Relaxed structures: GaAl7N8

One point defect at a time was put into GaAl7N8: Al vacancy (site 2 of 5); Al vacancy (site 4 of 5); H interstitial. The perfect cell has 32 atoms. Its lattice was held, and the atoms relaxed.

GaAl7N8 (Pmm2), relaxed in PBEsol (VASP):
{"group": "Pmm2", "cell": {"a": 3.107, "b": 6.213, "c": 8.779}, "sites": [["Al", "1c", 0.5, 0, 0.25], ["Al", "1d", 0.5, 0.5, 0.2501], ["Al", "1d", 0.5, 0.5, 0.7502], ["Al", "2g", 0, 0.251, 0.4982], ["Al", "2g", 0, 0.2517, 0.0019], ["Ga", "1c", 0.5, 0, 0.7499], ["N", "1a", 0, 0, 0.3748], ["N", "1a", 0, 0, 0.8816], ["N", "1b", 0, 0.5, 0.3735], ["N", "1b", 0, 0.5, 0.8753], ["N", "2h", 0.5, 0.2506, 0.1258], ["N", "2h", 0.5, 0.2555, 0.6215]]}

A neutral Al vacancy (site 2 of 5) in GaAl7N8 (Pmm2), 32-atom cell, spin-polarized, relaxed in PBEsol (VASP):
{"group": "Fmm2", "cell": {"a": 6.214, "b": 12.426, "c": 17.559}, "sites": [["Al", "4a", 0, 0, 0.1241], ["Al", "4a", 0, 0, 0.3721], ["Al", "4a", 0, 0, 0.6251], ["Al", "8c", 0, 0.2491, 0.1253], ["Al", "16e", 0.2461, 0.124, 0.2481], ["Al", "16e", 0.2487, 0.1251, 0.5018], ["Ga", "8c", 0, 0.2494, 0.3765], ["N", "8b", 0.25, 0.25, 0.1867], ["N", "8b", 0.25, 0.25, 0.4413], ["N", "8c", 0, 0.1223, 0.31], ["N", "8c", 0, 0.1247, 0.0628], ["N", "8c", 0, 0.1265, 0.5652], ["N", "8c", 0, 0.1378, 0.8033], ["N", "8d", 0.2168, 0, 0.4447], ["N", "8d", 0.2487, 0, 0.1864]]}

A neutral Al vacancy (site 4 of 5) in GaAl7N8 (Pmm2), 32-atom cell, spin-polarized, relaxed in PBEsol (VASP):
{"group": "Fmm2", "cell": {"a": 6.214, "b": 12.426, "c": 17.559}, "sites": [["Al", "4a", 0, 0, 0.3718], ["Al", "8c", 0, 0.2478, 0.3768], ["Al", "8c", 0, 0.2491, 0.1254], ["Al", "16e", 0.2468, 0.1255, 0.25], ["Al", "16e", 0.2492, 0.1263, 0.5], ["Ga", "4a", 0, 0, 0.1244], ["Ga", "4a", 0, 0, 0.625], ["N", "8b", 0.25, 0.25, 0.1867], ["N", "8b", 0.25, 0.25, 0.4377], ["N", "8c", 0, 0.1249, 0.3119], ["N", "8c", 0, 0.1274, 0.0608], ["N", "8c", 0, 0.1291, 0.5628], ["N", "8c", 0, 0.142, 0.8051], ["N", "8d", 0.2179, 0, 0.4443], ["N", "8d", 0.2493, 0, 0.1905]]}

A neutral H interstitial in GaAl7N8 (Pmm2), 32-atom cell, relaxed in PBEsol (VASP):
33
Lattice="6.2139 0 0 3.1069 -6.2131 0 -3.1069 0 -8.7793" pbc="T T T"
Al 0.028 -4.548 -8.769
Al 3.135 -1.665 -8.769
N 1.559 -4.651 -7.716
N 4.658 -4.661 -7.737
N -1.548 -1.562 -7.716
N 1.551 -1.552 -7.737
Al 1.543 -3.099 -6.629
Al 4.65 -3.114 -6.629
Al -1.564 0 -6.635
Al 1.541 0 -6.628
N -0.013 -3.107 -5.556
N 3.094 -3.106 -5.556
N -0.014 0 -5.542
N 3.095 0 -5.542
Al 3.091 -4.651 -4.473
Al 6.188 -4.648 -4.473
Al -0.016 -1.562 -4.473
Al 3.081 -1.565 -4.473
N 1.535 -4.604 -3.398
N 4.631 -4.629 -3.369
N 1.524 -1.584 -3.369
N 4.642 -1.609 -3.398
Ga 4.563 0 -2.391
Al 1.544 -3.105 -2.252
Al 4.651 -3.108 -2.252
Ga 1.58 0 -2.299
N 3.1 -3.089 -1.16
N 6.207 -3.124 -1.16
N 3.086 0 -1.096
N -0.151 0 -1
H 5.176 0 -0.411
Al 6.2 -4.648 -0.029
Al 3.093 -1.565 -0.029
